Orthorhombic Mg2Hg2OF6 from first principles

This crystal was modelled from Mg4OF6 (P42/nmc; itself made from Cd4OF6 by substitution) by replacing 50% of the Mg by Ca in an ordered pattern, then replacing Ca by Hg.

Method
PBEsol: plane-wave DFT (VASP), gave the structure
HSE06@PBE: hybrid DFT (GPAW), at the PBEsol geometry
SevenNet-l3i5: machine-learned potential, relaxed for itself
r2SCAN: meta-GGA DFT (VASP), at the PBEsol geometry

Computing times, on virtual CPUs of a shared server
Method | k-points | One run
PBEsol (VASP) | 3×3×4 | not given
r2SCAN (VASP) | 3×3×4 | not given
HSE06@PBE (GPAW) | 2×2×2 | 6.4 min on 6 CPUs
SevenNet-l3i5 | n/a | 1.6 s on 1 CPU
One run is the wall time to compute the 22-atom cell from scratch, at fixed geometry with those k-points, plus any analysis of its bands, orbitals and charges, which differs between methods.

Spin-orbit coupling is left out of the properties listed below, though the crystal holds Hg.

Properties
Property | Method and value
Band gap (eV) | PBEsol gives 1.94, HSE06@PBE gives 3.63, r2SCAN gives 2.43
Formation energy (eV/atom) | PBEsol gives −2.303, SevenNet-l3i5 gives −2.291
Volume per atom (Å³) | PBEsol gives 12.81, SevenNet-l3i5 gives 13.46
Harmonic-mean electron mass (m_e) | PBEsol gives 0.557
Harmonic-mean hole mass (m_e) | PBEsol gives 3.33

In PBEsol the gap is direct; the valence edge is mainly F p, Hg d and O p.

Stability
At 0 K, SevenNet-l3i5 finds it unstable, with imaginary vibration at the zone centre (down to 68i cm⁻¹).

Structure
{"space_group": "Pmmn (No. 59, origin choice 1)", "abc_angstrom": [6.657, 7.609, 5.564], "angles": [90, 90, 90], "sites": [["O", "2a", 0, 0, 0.1815], ["F", "2b", 0.5, 0, 0.1051], ["F", "2b", 0, 0.5, 0.3594], ["F", "8g", 0.2786, 0.2948, 0.2123], ["Hg", "4f", 0.2293, 0, 0.438], ["Mg", "4e", 0, 0.26, 0.0289]]}

Mg has 6 F at 1.97 to 2.59 and 1 O at 2.15 Å.